Trigonal Cd5Hg2Te7 from first principles

This crystal was built from Cd5Zn2Te7 (R3m; itself made from CdTe by substitution) by replacing Zn by Hg.

We optimised the atoms and lattice with plane-wave HSE06 in VASP, keeping the symmetry. For comparison we relaxed it with r2SCAN (VASP) and the machine-learned potential MACE-MPA-0.

Computing times, on virtual CPUs of a shared AMD EPYC server
Method | k-points | One run
HSE06 (VASP) | 3×3×3 | 15 min on 16 CPUs
r2SCAN (VASP) | 6×6×6 | 4.7 min on 16 CPUs
Hartree-Fock (VASP) | 3×3×3 | 15 min on 16 CPUs
MACE-MPA-0 | n/a | under 1 s on 1 CPU
One run is the wall time to compute the 14-atom cell from scratch, at fixed geometry with those k-points, plus any analysis of its bands, orbitals and charges, which differs between methods. Semilocal runs correct the energies, forces and stresses of HSE06 (VASP) for a coarse k-mesh, and a single run's time leaves them out.

Spin-orbit coupling is left out of the properties listed below, though the crystal holds Hg and Te. The HSE06 k-mesh is coarse, which can put its gap about 0.1 eV off.

The crystal is trigonal (R3m). Its primitive cell in extended XYZ format, in Å:
14
Lattice="2.3209 4.02 0 -2.3209 4.02 0 0 -2.68 26.51" pbc="T T T"
Hg 0 5.36 15.148
Hg 0 5.36 3.788
Cd 0 0 0.006
Cd 0 0 22.724
Cd 0 2.68 18.937
Cd 0 0 11.366
Cd 0 2.68 7.576
Te 0 5.36 23.669
Te 0 0 19.88
Te 0 2.68 16.092
Te 0 5.36 12.306
Te 0 0 8.519
Te 0 2.68 4.731
Te 0 5.36 0.945

At 0 K, MACE-MPA-0 finds no imaginary vibration in a supercell of 56 atoms.

Property | HSE06 | r2SCAN | MACE-MPA-0
Band gap (eV) | 0.88 | 0.46 | n/a
Formation energy (eV/atom) | −0.498 | −0.455 | −0.406
Volume per atom (Å³) | 35.33 | 35.35 | 36.89
Bulk modulus (GPa) | n/a | n/a | 34
Harmonic-mean electron mass (m_e) | n/a | 0.043 | n/a

In HSE06 the gap is direct; the valence edge is mainly Te p; the conduction edge is mainly Te s, Hg s and Cd s. Hartree-Fock typically makes a semiconductor's gap 5.9 eV too wide. Hartree-Fock in the program VASP disagrees on the band gap, giving 6.38 eV. LDA in the program VASP disagrees on the band gap, giving 0.00 eV.